Relaxed structures: PtF4

Films of PtF4 with (110) faces were cut to different thicknesses. Each has the bulk's composition, and bare surfaces. The in-plane lattice was held at the bulk's, and all atoms relaxed.

PtF4 (Fdd2), relaxed in PBE (GPAW):
{"group": "Fdd2", "cell": {"a": 9.481, "b": 9.594, "c": 6.041}, "sites": [["F", "16b", 0.1085, 0.0951, 0.0393], ["F", "16b", 0.1093, 0.0958, 0.5084], ["Pt", "8a", 0, 0, 0.2526]]}

The (110) surface of PtF4 (Fdd2), 6.8 Å film, relaxed in PBE (GPAW):
20
Lattice="6.7461 0 0 0 6.0471 0 0 0 19.1457" pbc="T T F"
F 3.544 3.327 6.537
F 3.617 5.868 6.526
F 1.383 1.776 7.362
F 5.493 1.739 7.68
Pt 0.089 3.053 7.843
F 1.465 4.619 7.77
Pt 3.458 4.581 7.922
F 5.45 4.578 8.124
F 3.395 0.057 9.202
F 3.28 3.335 9.354
F 0.264 0.311 9.791
F 0.149 3.081 9.944
F 4.841 1.554 11.022
Pt 0.086 1.557 11.224
Pt 3.455 0.03 11.302
F 2.08 1.595 11.376
F 4.797 4.762 11.466
F 2.162 4.8 11.783
F 0.001 0.303 12.609
F 6.674 2.845 12.62

The (110) surface of PtF4 (Fdd2), 10.1 Å film, relaxed in PBE (GPAW):
30
Lattice="6.7461 0 0 0 6.0471 0 0 0 22.5225" pbc="T T F"
F 3.62 3.332 6.461
F 3.663 5.961 6.609
F 1.389 1.786 7.236
F 5.5 1.728 7.681
F 1.489 4.594 7.683
Pt 0.103 3.041 7.78
Pt 3.476 4.55 7.878
F 5.459 4.542 8.129
F 3.268 3.173 9.19
F 3.308 0.034 9.279
F 0.224 0.359 9.834
F 0.21 3.064 9.909
F 4.868 1.585 11.108
F 4.86 4.795 11.127
Pt 3.487 0.032 11.261
Pt 0.114 1.582 11.261
F 2.107 1.585 11.415
F 2.115 4.795 11.395
F 0.019 3.064 12.614
F 0.005 0.359 12.688
F 3.667 0.034 13.243
F 3.707 3.173 13.332
F 1.516 4.542 14.394
Pt 3.498 4.55 14.644
Pt 0.126 3.041 14.742
F 1.475 1.728 14.841
F 5.486 4.594 14.839
F 5.585 1.786 15.286
F 3.312 5.961 15.914
F 3.355 3.332 16.062

The (110) surface of PtF4 (Fdd2), 13.5 Å film, relaxed in PBE (GPAW):
40
Lattice="6.7461 0 0 0 6.0471 0 0 0 25.8994" pbc="T T F"
F 3.664 3.306 6.457
F 3.727 5.941 6.588
F 1.411 1.769 7.241
F 1.531 4.582 7.643
F 5.538 1.713 7.723
Pt 0.141 3.031 7.803
Pt 3.515 4.536 7.863
F 5.496 4.535 8.128
F 3.278 3.161 9.178
F 3.345 0.033 9.261
F 0.225 0.342 9.827
F 0.195 3.095 9.921
F 4.88 1.58 11.125
F 4.857 4.782 11.126
Pt 3.493 0.03 11.237
Pt 0.127 1.573 11.242
F 2.121 1.59 11.349
F 2.112 4.798 11.331
F 0.044 0.289 12.622
F 0.025 3.084 12.665
F 3.634 0.061 13.234
F 3.615 3.312 13.277
F 1.538 4.614 14.55
F 1.547 1.775 14.568
Pt 0.166 3.053 14.662
Pt 3.532 4.596 14.657
F 5.548 1.758 14.774
F 5.525 4.603 14.774
F 3.464 0.072 15.978
F 3.434 3.365 16.072
F 0.314 3.057 16.638
F 0.381 0.138 16.721
F 4.909 1.512 17.772
Pt 0.144 1.512 18.036
Pt 3.518 0.008 18.097
F 4.867 4.737 18.176
F 2.128 1.558 18.256
F 2.248 4.793 18.659
F 6.678 2.918 19.311
F 6.742 0.282 19.443
